Relaxed structures: RhPd2Cu5

One point defect at a time was put into RhPd2Cu5: Pd vacancy; Rh-on-Pd antisite. The perfect cell has 32 atoms. Its lattice was held, and the atoms relaxed.

RhPd2Cu5 (I4/mmm), relaxed in PBEsol:
{"group": "I4/mmm", "cell": {"a": 3.783, "c": 14.007}, "sites": [["Cu", "2b", 0, 0, 0.5], ["Cu", "8g", 0, 0.5, 0.1213], ["Pd", "4e", 0, 0, 0.2493], ["Rh", "2a", 0, 0, 0]]}

A neutral Pd vacancy in RhPd2Cu5 (I4/mmm), 32-atom cell, relaxed in r2SCAN:
31
Lattice="-1.9235 1.9235 6.8811 -7.6938 0 0 0 -7.6938 0" pbc="T T T"
Cu -1.923 -5.77 0.041
Cu -5.77 -1.924 0.041
Rh -3.85 -3.851 0.081
Rh -7.689 0.003 0.081
Cu -3.872 -5.82 1.682
Cu -7.666 -5.683 1.676
Cu -5.857 -3.874 1.676
Cu -1.843 -3.807 1.673
Cu -7.733 -2.004 1.673
Cu -3.81 -1.878 1.678
Cu -5.72 0.025 1.682
Cu -1.969 -0.037 1.678
Pd -1.876 -5.72 3.388
Pd -3.847 -3.845 3.371
Pd -5.821 -1.971 3.388
Pd -7.696 0 3.371
Pd -5.816 -5.725 3.502
Pd -1.874 -1.973 3.522
Pd -3.843 -0.004 3.504
Cu -7.737 -5.75 5.202
Cu -3.8 -5.723 5.207
Cu -1.907 -3.905 5.207
Cu -5.791 -3.804 5.202
Cu -3.909 -1.974 5.209
Cu -7.636 -1.94 5.207
Cu -5.818 -0.047 5.207
Cu -1.873 0.062 5.209
Rh -5.771 -5.77 6.812
Rh -1.924 -1.923 6.796
Cu -3.847 0 6.828
Cu -7.694 -3.847 6.87

A neutral Pd vacancy in RhPd2Cu5 (I4/mmm), 32-atom cell, relaxed in PBEsol:
31
Lattice="-1.8916 1.8916 7.0033 -7.5661 0.0004 0 0.0004 -7.5661 0" pbc="T T T"
Cu -5.674 -5.675 0.007
Cu -1.891 -5.674 0.013
Rh -3.782 -3.783 0.034
Cu -5.675 -1.892 0.013
Rh -7.566 -0.001 0.034
Cu -3.787 -5.688 1.717
Cu -7.56 -5.619 1.707
Cu -5.73 -3.788 1.707
Cu -1.838 -3.766 1.712
Cu -7.583 -1.944 1.712
Cu -3.768 -1.879 1.719
Cu -5.661 0.005 1.717
Cu -1.904 -0.015 1.719
Pd -5.728 -5.62 3.52
Pd -1.837 -5.619 3.487
Pd -3.783 -3.782 3.469
Pd -5.73 -1.946 3.487
Pd -1.838 -1.945 3.544
Pd -7.567 0 3.469
Pd -3.782 -0.001 3.52
Cu -3.771 -5.651 5.288
Cu -7.577 -5.645 5.292
Cu -5.703 -3.772 5.292
Cu -1.863 -3.811 5.295
Cu -7.538 -1.919 5.295
Cu -3.813 -1.916 5.289
Cu -5.698 -0.012 5.288
Cu -1.867 0.03 5.289
Rh -5.673 -5.676 6.984
Rh -1.894 -1.889 6.96
Cu -3.783 0 6.98

A neutral Rh-on-Pd antisite in RhPd2Cu5 (I4/mmm), 32-atom cell, relaxed in r2SCAN:
32
Lattice="-1.9235 1.9235 6.8811 -7.6938 0 0 0 -7.6938 0" pbc="T T T"
Cu -1.925 -1.922 0.05
Cu -5.768 -5.773 0.063
Rh -7.693 -3.848 0.07
Rh -3.847 0 0.069
Cu -7.733 -5.819 1.662
Cu -3.809 -5.724 1.665
Cu -1.971 -3.884 1.661
Cu -5.722 -3.808 1.662
Cu -3.883 -1.969 1.664
Cu -7.656 -1.876 1.661
Cu -5.817 -0.038 1.665
Cu -1.878 0.036 1.664
Rh -7.694 -3.847 3.34
Pd -5.781 -5.759 3.393
Pd -1.912 -1.935 3.393
Pd -3.847 0 3.368
Pd -1.913 -5.759 3.513
Pd -3.847 -3.847 3.5
Pd -5.782 -1.934 3.513
Pd -7.694 0 3.5
Cu -3.893 -5.811 5.22
Cu -7.65 -5.71 5.217
Cu -5.83 -3.89 5.217
Cu -1.865 -3.801 5.216
Cu -7.739 -1.982 5.216
Cu -3.799 -1.884 5.219
Cu -5.73 0.046 5.22
Cu -1.963 -0.048 5.219
Rh -1.924 -5.771 6.815
Cu -3.85 -3.849 6.824
Rh -5.77 -1.923 6.815
Cu -7.692 0.003 6.824

A neutral Rh-on-Pd antisite in RhPd2Cu5 (I4/mmm), 32-atom cell, relaxed in PBEsol:
32
Lattice="-1.8916 1.8916 7.0033 -7.5661 0.0004 0 0.0004 -7.5661 0" pbc="T T T"
Cu -5.672 -5.676 0.026
Rh -7.566 -3.782 0.013
Cu -1.893 -1.89 0.014
Rh -3.783 0 0.021
Cu -7.577 -5.684 1.7
Cu -3.771 -5.662 1.704
Cu -5.665 -3.771 1.7
Cu -1.9 -3.794 1.699
Cu -7.555 -1.882 1.699
Cu -3.794 -1.903 1.703
Cu -5.687 -0.012 1.704
Cu -1.88 0.011 1.703
Pd -5.685 -5.664 3.497
Pd -1.88 -5.663 3.533
Rh -7.565 -3.783 3.454
Pd -3.783 -3.783 3.513
Pd -5.686 -1.902 3.533
Pd -1.881 -1.902 3.498
Pd -7.566 0.001 3.513
Pd -3.783 0 3.472
Cu -3.795 -5.686 5.303
Cu -7.554 -5.645 5.302
Cu -5.704 -3.795 5.302
Cu -1.863 -3.771 5.3
Cu -7.578 -1.92 5.3
Cu -3.77 -1.879 5.301
Cu -5.663 0.013 5.303
Cu -1.904 -0.012 5.301
Rh -1.892 -5.675 6.986
Cu -3.785 -3.784 6.984
Rh -5.674 -1.891 6.986
Cu -7.565 0.002 6.984
